Relaxed structures: Ti2RhPtGa2

In Ti2RhPtGa2, every Ga atom was replaced by Al, Si or In. Each began in the structure of Ti2RhPtGa2, and the atoms and the lattice relaxed within its symmetry.

Ti2RhPtGa2 (P-6m2), relaxed in PBEsol (our DFT code):
{"group": "P-6m2", "cell": {"a": 4.374, "c": 5.269}, "sites": [["Ga", "1b", 0, 0, 0.5], ["Ga", "1c", "1/3", "2/3", 0], ["Pt", "1d", "1/3", "2/3", 0.5], ["Rh", "1a", 0, 0, 0], ["Ti", "2i", "2/3", "1/3", 0.2433]]}

Ti2RhPtGa2 (P-6m2), relaxed in LDA (VASP):
{"group": "P-6m2", "cell": {"a": 4.352, "c": 5.189}, "sites": [["Ga", "1b", 0, 0, 0.5], ["Ga", "1c", "1/3", "2/3", 0], ["Pt", "1d", "1/3", "2/3", 0.5], ["Rh", "1a", 0, 0, 0], ["Ti", "2i", "2/3", "1/3", 0.2427]]}

Ti2RhPtGa2 (P-6m2), relaxed in MS-PBEl (VASP):
{"group": "P-6m2", "cell": {"a": 4.382, "c": 5.36}, "sites": [["Ga", "1b", 0, 0, 0.5], ["Ga", "1c", "1/3", "2/3", 0], ["Pt", "1d", "1/3", "2/3", 0.5], ["Rh", "1a", 0, 0, 0], ["Ti", "2i", "2/3", "1/3", 0.2446]]}

Ti2RhPtAl2 (P-6m2), relaxed in LDA (VASP):
{"group": "P-6m2", "cell": {"a": 4.389, "c": 5.16}, "sites": [["Al", "1b", 0, 0, 0.5], ["Al", "1c", "1/3", "2/3", 0], ["Pt", "1d", "1/3", "2/3", 0.5], ["Rh", "1a", 0, 0, 0], ["Ti", "2i", "2/3", "1/3", 0.2422]]}

Ti2RhPtAl2 (P-6m2), relaxed in r2SCAN (our DFT code):
{"group": "P-6m2", "cell": {"a": 4.424, "c": 5.277}, "sites": [["Al", "1b", 0, 0, 0.5], ["Al", "1c", "1/3", "2/3", 0], ["Pt", "1d", "1/3", "2/3", 0.5], ["Rh", "1a", 0, 0, 0], ["Ti", "2i", "2/3", "1/3", 0.243]]}

Ti2RhPtAl2 (P-6m2), relaxed in MS-PBEl (VASP):
{"group": "P-6m2", "cell": {"a": 4.424, "c": 5.304}, "sites": [["Al", "1b", 0, 0, 0.5], ["Al", "1c", "1/3", "2/3", 0], ["Pt", "1d", "1/3", "2/3", 0.5], ["Rh", "1a", 0, 0, 0], ["Ti", "2i", "2/3", "1/3", 0.2444]]}

Ti2RhPtAl2 (P-6m2), relaxed in HSE06 (our DFT code):
{"group": "P-6m2", "cell": {"a": 4.431, "c": 5.226}, "sites": [["Al", "1b", 0, 0, 0.5], ["Al", "1c", "1/3", "2/3", 0], ["Pt", "1d", "1/3", "2/3", 0.5], ["Rh", "1a", 0, 0, 0], ["Ti", "2i", "2/3", "1/3", 0.243]]}

Ti2RhPtSi2 (P-6m2), relaxed in LDA (VASP):
{"group": "P-6m2", "cell": {"a": 4.237, "c": 5.318}, "sites": [["Pt", "1d", "1/3", "2/3", 0.5], ["Rh", "1a", 0, 0, 0], ["Si", "1b", 0, 0, 0.5], ["Si", "1c", "1/3", "2/3", 0], ["Ti", "2i", "2/3", "1/3", 0.244]]}

Ti2RhPtSi2 (P-6m2), relaxed in r2SCAN (our DFT code):
{"group": "P-6m2", "cell": {"a": 4.266, "c": 5.423}, "sites": [["Pt", "1d", "1/3", "2/3", 0.5], ["Rh", "1a", 0, 0, 0], ["Si", "1b", 0, 0, 0.5], ["Si", "1c", "1/3", "2/3", 0], ["Ti", "2i", "2/3", "1/3", 0.244]]}

Ti2RhPtSi2 (P-6m2), relaxed in MS-PBEl (VASP):
{"group": "P-6m2", "cell": {"a": 4.26, "c": 5.444}, "sites": [["Pt", "1d", "1/3", "2/3", 0.5], ["Rh", "1a", 0, 0, 0], ["Si", "1b", 0, 0, 0.5], ["Si", "1c", "1/3", "2/3", 0], ["Ti", "2i", "2/3", "1/3", 0.2444]]}

Ti2RhPtSi2 (P-6m2), relaxed in HSE06 (our DFT code):
{"group": "P-6m2", "cell": {"a": 4.26, "c": 5.399}, "sites": [["Pt", "1d", "1/3", "2/3", 0.5], ["Rh", "1a", 0, 0, 0], ["Si", "1b", 0, 0, 0.5], ["Si", "1c", "1/3", "2/3", 0], ["Ti", "2i", "2/3", "1/3", 0.2433]]}

Ti2RhPtIn2 (P-6m2), relaxed in LDA (VASP):
{"group": "P-6m2", "cell": {"a": 4.567, "c": 5.374}, "sites": [["In", "1b", 0, 0, 0.5], ["In", "1c", "1/3", "2/3", 0], ["Pt", "1d", "1/3", "2/3", 0.5], ["Rh", "1a", 0, 0, 0], ["Ti", "2i", "2/3", "1/3", 0.2418]]}

Ti2RhPtIn2 (P-6m2), relaxed in r2SCAN (our DFT code):
{"group": "P-6m2", "cell": {"a": 4.626, "c": 5.482}, "sites": [["In", "1b", 0, 0, 0.5], ["In", "1c", "1/3", "2/3", 0], ["Pt", "1d", "1/3", "2/3", 0.5], ["Rh", "1a", 0, 0, 0], ["Ti", "2i", "2/3", "1/3", 0.2421]]}

Ti2RhPtIn2 (P-6m2), relaxed in MS-PBEl (VASP):
{"group": "P-6m2", "cell": {"a": 4.618, "c": 5.499}, "sites": [["In", "1b", 0, 0, 0.5], ["In", "1c", "1/3", "2/3", 0], ["Pt", "1d", "1/3", "2/3", 0.5], ["Rh", "1a", 0, 0, 0], ["Ti", "2i", "2/3", "1/3", 0.2436]]}

Ti2RhPtIn2 (P-6m2), relaxed in HSE06 (our DFT code):
{"group": "P-6m2", "cell": {"a": 4.63, "c": 5.435}, "sites": [["In", "1b", 0, 0, 0.5], ["In", "1c", "1/3", "2/3", 0], ["Pt", "1d", "1/3", "2/3", 0.5], ["Rh", "1a", 0, 0, 0], ["Ti", "2i", "2/3", "1/3", 0.2419]]}

Ti2RhPtSi2 (P-6m2), held on the lattice of Ti2RhPtGa2, relaxed in PBEsol (our DFT code):
{"group": "P-6m2", "cell": {"a": 4.374, "c": 5.269}, "sites": [["Pt", "1d", "1/3", "2/3", 0.5], ["Rh", "1a", 0, 0, 0], ["Si", "1b", 0, 0, 0.5], ["Si", "1c", "1/3", "2/3", 0], ["Ti", "2i", "2/3", "1/3", 0.2451]]}

Ti2RhPtSi2 (P-6m2), held on the lattice of Ti2RhPtGa2, relaxed in LDA (VASP):
{"group": "P-6m2", "cell": {"a": 4.352, "c": 5.189}, "sites": [["Pt", "1d", "1/3", "2/3", 0.5], ["Rh", "1a", 0, 0, 0], ["Si", "1b", 0, 0, 0.5], ["Si", "1c", "1/3", "2/3", 0], ["Ti", "2i", "2/3", "1/3", 0.245]]}

Ti2RhPtSi2 (P-6m2), held on the lattice of Ti2RhPtGa2, relaxed in r2SCAN (our DFT code):
{"group": "P-6m2", "cell": {"a": 4.388, "c": 5.336}, "sites": [["Pt", "1d", "1/3", "2/3", 0.5], ["Rh", "1a", 0, 0, 0], ["Si", "1b", 0, 0, 0.5], ["Si", "1c", "1/3", "2/3", 0], ["Ti", "2i", "2/3", "1/3", 0.2447]]}

Ti2RhPtSi2 (P-6m2), held on the lattice of Ti2RhPtGa2, relaxed in MS-PBEl (VASP):
{"group": "P-6m2", "cell": {"a": 4.382, "c": 5.36}, "sites": [["Pt", "1d", "1/3", "2/3", 0.5], ["Rh", "1a", 0, 0, 0], ["Si", "1b", 0, 0, 0.5], ["Si", "1c", "1/3", "2/3", 0], ["Ti", "2i", "2/3", "1/3", 0.2456]]}

Ti2RhPtSi2 (P-6m2), held on the lattice of Ti2RhPtGa2, relaxed in HSE06 (our DFT code):
{"group": "P-6m2", "cell": {"a": 4.406, "c": 5.264}, "sites": [["Pt", "1d", "1/3", "2/3", 0.5], ["Rh", "1a", 0, 0, 0], ["Si", "1b", 0, 0, 0.5], ["Si", "1c", "1/3", "2/3", 0], ["Ti", "2i", "2/3", "1/3", 0.2442]]}
